Orthorhombic Ba2Ta5Nb3O12 from first principles

This crystal was built from BaNb4O6 (P4/mmm) by replacing 62.5% of the Nb by Ta in an ordered pattern.

Structure relaxed by r2SCAN in the program VASP. Also run on that structure: optB86b-vdW (VASP). Relaxed separately: PBEsol (Quantum ESPRESSO) and the machine-learned potential SevenNet-l3i5.

Computing times, on virtual CPUs of a shared Intel Xeon server
Method | k-points | One run
r2SCAN (VASP) | 6×6×6 | not given
r2SCAN (GPAW) | 6×6×6 | 54 min on 8 CPUs
PBEsol (Quantum ESPRESSO) | 6×6×6 | not given
optB86b-vdW (VASP) | 6×6×6 | not given
MN12-L (VASP) | 6×6×6 | not given
r2SCAN+rVV10 (VASP) | 6×6×6 | not given
TM (VASP) | 6×6×6 | not given
SevenNet-l3i5 | n/a | 1.3 s on 1 CPU
One run is the wall time to compute the 22-atom cell from scratch, at fixed geometry with those k-points, plus any analysis of its bands, orbitals and charges, which differs between methods.

The density of states is a broadened average over interpolated bands, and can be 20% or more from the value at the Fermi level itself.

data_Ba2Ta5Nb3O12
_symmetry_space_group_name_H-M 'Fmmm'
_symmetry_Int_Tables_number 69
_cell_length_a 8.352
_cell_length_b 8.377
_cell_length_c 16.413
_cell_angle_alpha 90
_cell_angle_beta 90
_cell_angle_gamma 90
loop_
_atom_site_label
_atom_site_fract_x
_atom_site_fract_y
_atom_site_fract_z
O1 0.251 0 0
O2 0 0.25 0.25
O3 0 0 0.3704
O4 0 0 0.1301
O5 0.25 0.25 0.1303
Ta1 0 0 0.5
Nb1 0 0 0
Nb2 0.25 0.25 0
Ta2 0 0.2496 0.1228
Ba1 0.25 0 0.25

Property | r2SCAN | PBEsol | SevenNet-l3i5 | optB86b-vdW
Formation energy (eV/atom) | −2.706 | −2.549 | −2.401 | n/a
Volume per atom (Å³) | 13.05 | 12.84 | 13.51 | n/a
Bulk modulus (GPa) | n/a | n/a | 171 | n/a
Density of states within 0.4 eV of E_F (states/eV per atom) | 0.19 | 0.23 | n/a | 0.23

It has no band gap in r2SCAN, and the states at the Fermi level are mainly Ta d.

At 0 K, SevenNet-l3i5 finds no imaginary vibration at the zone centre. Its r2SCAN energy of mixing from BaNb4O6 and BaTa4O6 in the P4/mmm structure is −6 meV/atom.